Relaxed structures: CaIrGaAl

Films of CaIrGaAl with (11-20) faces were cut to different thicknesses. Each has the bulk's composition, and bare surfaces. Indices refer to the conventional cell of the ordered crystal (R3m). The in-plane lattice was held at the bulk's, and all atoms relaxed.

The (11-20) surface of CaIrGaAl (R3m), 4.3 Å film, relaxed in r2SCAN:
8
Lattice="7.2163 -0.0455 0 -2.1012 5.4156 0 0 0 15.1354" pbc="T T F"
Ca 2.385 2.395 6.227
Al 5.699 3.816 6.32
Ga 4.926 0.019 6.607
Ir 0.533 4.769 7.243
Ir 5.192 2.038 7.892
Ga 0.267 2.75 8.528
Al 3.141 1.131 8.816
Ca 4.943 5.08 8.908

The (11-20) surface of CaIrGaAl (R3m), 4.3 Å film, relaxed in PBEsol:
8
Lattice="7.1502 -0.0008 0 -2.0488 5.3565 0 0 0 15.1354" pbc="T T F"
Ca 2.405 2.361 6.186
Al 5.609 3.873 6.331
Ga 4.924 0.009 6.653
Ir 0.549 4.746 7.233
Ir 5.148 2.067 7.902
Ga 0.324 2.688 8.483
Al 3.058 1.195 8.804
Ca 4.956 5.039 8.949

The (11-20) surface of CaIrGaAl (R3m), 8.5 Å film, relaxed in r2SCAN:
16
Lattice="7.2163 -0.0455 0 -2.1012 5.4156 0 0 0 19.4061" pbc="T T F"
Ga 4.664 0.588 6.436
Ca 2.406 2.644 6.44
Al 5.99 2.922 6.489
Ir 0.464 4.732 6.637
Ca 5.111 5.36 8.477
Ir 5.046 2.045 8.601
Al 3.17 0.427 8.693
Ga 0.234 3.28 8.692
Ga 4.893 0.55 10.714
Al 5.727 3.112 10.713
Ir 0.387 4.776 10.805
Ca 2.553 2.675 10.929
Ir 5.123 2.002 12.769
Al 3.433 0.237 12.918
Ga 0.005 3.319 12.97
Ca 4.964 5.329 12.967

The (11-20) surface of CaIrGaAl (R3m), 8.5 Å film, relaxed in PBEsol:
16
Lattice="7.1502 -0.0008 0 -2.0488 5.3565 0 0 0 19.4061" pbc="T T F"
Ga 4.657 0.557 6.462
Ca 2.394 2.619 6.46
Al 5.927 2.962 6.467
Ir 0.473 4.708 6.665
Ca -2.044 5.356 8.476
Ir 5.014 2.068 8.584
Al 3.111 0.484 8.716
Ga 0.291 3.224 8.709
Ga 4.89 0.545 10.697
Al 5.662 3.162 10.691
Ir 0.415 4.746 10.822
Ca 2.556 2.677 10.93
Ir 5.072 2.029 12.741
Al 3.376 0.284 12.939
Ga 0.057 3.236 12.944
Ca 4.945 5.297 12.946

The (11-20) surface of CaIrGaAl (R3m), 12.8 Å film, relaxed in r2SCAN:
24
Lattice="7.2163 -0.0455 0 -2.1012 5.4156 0 0 0 23.6769" pbc="T T F"
Ga 4.651 0.597 6.394
Ca 2.39 2.625 6.399
Al 5.978 2.909 6.451
Ir 0.459 4.724 6.621
Ca 5.086 5.345 8.485
Ir 5.045 2.056 8.593
Al 3.227 0.378 8.671
Ga 0.176 3.295 8.669
Ga 4.841 0.563 10.766
Ca 2.582 2.706 10.804
Al 5.763 3.063 10.753
Ir 0.428 4.738 10.78
Ca 0.025 0.021 12.873
Al 3.206 0.378 12.924
Ir 5.087 2.007 12.896
Ga 0.182 3.293 12.91
Ga 4.835 0.564 15.008
Al 5.785 3.063 15.006
Ir 0.386 4.786 15.084
Ca 2.529 2.66 15.192
Ir 5.118 1.994 17.056
Al 3.421 0.224 17.226
Ga -0.008 3.328 17.282
Ca 4.948 5.31 17.278

The (11-20) surface of CaIrGaAl (R3m), 12.8 Å film, relaxed in PBEsol:
24
Lattice="7.1502 -0.0008 0 -2.0488 5.3565 0 0 0 23.6769" pbc="T T F"
Ga 4.642 0.58 6.43
Ca 2.381 2.601 6.428
Al 5.916 2.945 6.447
Ir 0.473 4.695 6.639
Ca 5.083 5.331 8.501
Ir 5.013 2.07 8.594
Al 3.162 0.429 8.688
Ga 0.228 3.239 8.681
Ga 4.823 0.569 10.76
Ca 2.577 2.707 10.815
Al 5.714 3.091 10.752
Ir 0.448 4.708 10.789
Ca 0.026 0.029 12.862
Al 3.164 0.414 12.925
Ir 5.048 2.029 12.888
Ga 0.224 3.247 12.917
Ga 4.827 0.56 14.996
Al 5.712 3.107 14.989
Ir 0.413 4.749 15.083
Ca 2.532 2.653 15.176
Ir 5.072 2.016 17.038
Al 3.365 0.267 17.229
Ga 0.043 3.258 17.247
Ca 4.931 5.278 17.249

The (11-20) surface of CaIrGaAl (R3m), 17.1 Å film, relaxed in r2SCAN:
32
Lattice="7.2163 -0.0455 0 -2.1012 5.4156 0 0 0 27.9476" pbc="T T F"
Ga 4.654 0.586 6.409
Ca 2.384 2.62 6.415
Al 5.97 2.917 6.446
Ir 0.451 4.725 6.622
Ca 5.096 5.338 8.498
Ir 5.042 2.039 8.582
Al 3.2 0.385 8.675
Ga 0.198 3.264 8.664
Al 5.756 3.056 10.74
Ga 4.844 0.554 10.751
Ca 2.574 2.706 10.778
Ir 0.415 4.735 10.782
Ca 0.009 0.018 12.873
Al 3.246 0.359 12.901
Ir 5.076 2.026 12.903
Ga 0.14 3.297 12.901
Ga 4.799 0.567 15.046
Al 5.803 3.044 15.047
Ir 0.417 4.757 15.045
Ca 2.567 2.703 15.074
Ca 0.016 0.021 17.169
Al 3.199 0.371 17.208
Ir 5.074 2.004 17.166
Ga 0.185 3.284 17.197
Ga 4.857 0.534 19.283
Al 5.757 3.07 19.272
Ca 2.538 2.653 19.45
Ir 0.383 4.77 19.366
Ir 5.11 1.995 21.325
Al 3.413 0.232 21.501
Ga -0.005 3.317 21.539
Ca 4.942 5.306 21.533

The (11-20) surface of CaIrGaAl (R3m), 17.1 Å film, relaxed in PBEsol:
32
Lattice="7.1502 -0.0008 0 -2.0488 5.3565 0 0 0 27.9476" pbc="T T F"
Ca 2.376 2.592 6.438
Ga 4.65 0.56 6.455
Al 5.905 2.954 6.451
Ir 0.468 4.692 6.659
Ca 5.086 5.318 8.526
Ir 5.012 2.058 8.59
Al 3.129 0.452 8.702
Ga 0.256 3.203 8.686
Al 5.707 3.08 10.75
Ga 4.822 0.561 10.755
Ca 2.571 2.714 10.806
Ir 0.431 4.705 10.794
Ca 0.01 0.018 12.874
Al 3.193 0.403 12.905
Ir 5.039 2.044 12.909
Ga 0.19 3.241 12.909
Ga 4.789 0.562 15.039
Al 5.743 3.081 15.042
Ir 0.44 4.722 15.038
Ca 2.561 2.696 15.073
Ca 0.021 0.036 17.141
Al 3.157 0.403 17.198
Ir 5.031 2.027 17.153
Ga 0.222 3.24 17.192
Al 5.679 3.13 19.246
Ga 4.855 0.525 19.261
Ca 2.535 2.64 19.421
Ir 0.413 4.737 19.358
Ir 5.067 2.014 21.289
Al 3.355 0.276 21.497
Ga 0.051 3.239 21.492
Ca 4.926 5.27 21.509
